Relaxed structures: Mg3SbAs

In Mg3SbAs at 1.5 GPa, every Mg atom was replaced by Zn or Hg. Each began in the structure of Mg3SbAs, and the atoms and the lattice relaxed at 1.5 GPa within its symmetry.

Mg3SbAs (Cmme), at 1.5 GPa, relaxed in PBEsol (VASP):
{"group": "Cmme", "cell": {"a": 8.596, "b": 9.263, "c": 6.304}, "sites": [["As", "4d", 0, 0, 0.5], ["Mg", "4g", 0, 0.25, 0.3021], ["Mg", "8l", 0.25, 0, 0.2519], ["Sb", "4e", 0.25, 0.25, 0]]}

Zn3SbAs (Cmme), at 1.5 GPa, relaxed in PBEsol (VASP):
{"group": "Cmme", "cell": {"a": 7.705, "b": 8.899, "c": 6.218}, "sites": [["As", "4d", 0, 0, 0.5], ["Sb", "4e", 0.25, 0.25, 0], ["Zn", "4g", 0, 0.25, 0.3227], ["Zn", "8l", 0.25, 0, 0.2433]]}

Hg3SbAs (Cmme), at 1.5 GPa, relaxed in PBEsol (VASP):
{"group": "Cmme", "cell": {"a": 6.093, "b": 10.463, "c": 7.814}, "sites": [["As", "4d", 0, 0, 0.5], ["Hg", "4g", 0, 0.25, 0.4566], ["Hg", "8l", 0.25, 0, 0.1904], ["Sb", "4e", 0.25, 0.25, 0]]}
